Relaxed structures: LaYAl2O6

In LaYAl2O6 at 1.5 GPa, every Y atom was replaced by Sc, Ti or Bi. Each began in the structure of LaYAl2O6, and the atoms and the lattice relaxed at 1.5 GPa within its symmetry.

LaYAl2O6 (I-42m), at 1.5 GPa, relaxed in SCAN (VASP):
{"group": "I-42m", "cell": {"a": 5.252, "c": 7.524}, "sites": [["Al", "4d", 0, 0.5, 0.25], ["La", "2b", 0, 0, 0.5], ["O", "4c", 0, 0.5, 0], ["O", "8i", 0.2025, 0.2025, 0.7611], ["Y", "2a", 0, 0, 0]]}

LaScAl2O6 (I-42m), at 1.5 GPa, relaxed in SCAN (VASP):
{"group": "I-42m", "cell": {"a": 5.203, "c": 7.431}, "sites": [["Al", "4d", 0, 0.5, 0.25], ["La", "2b", 0, 0, 0.5], ["O", "4c", 0, 0.5, 0], ["O", "8i", 0.1884, 0.1884, 0.7737], ["Sc", "2a", 0, 0, 0]]}

LaTiAl2O6 (I-42m), at 1.5 GPa, spin-polarized, relaxed in SCAN (VASP):
{"group": "I-42m", "cell": {"a": 5.156, "c": 7.47}, "sites": [["Al", "4d", 0, 0.5, 0.25], ["La", "2b", 0, 0, 0.5], ["O", "4c", 0, 0.5, 0], ["O", "8i", 0.1811, 0.1811, 0.7773], ["Ti", "2a", 0, 0, 0]]}

LaBiAl2O6 (I-42m), at 1.5 GPa, relaxed in SCAN (VASP):
{"group": "I-42m", "cell": {"a": 5.306, "c": 7.59}, "sites": [["Al", "4d", 0, 0.5, 0.25], ["Bi", "2a", 0, 0, 0], ["La", "2b", 0, 0, 0.5], ["O", "4c", 0, 0.5, 0], ["O", "8i", 0.2129, 0.2129, 0.7541]]}
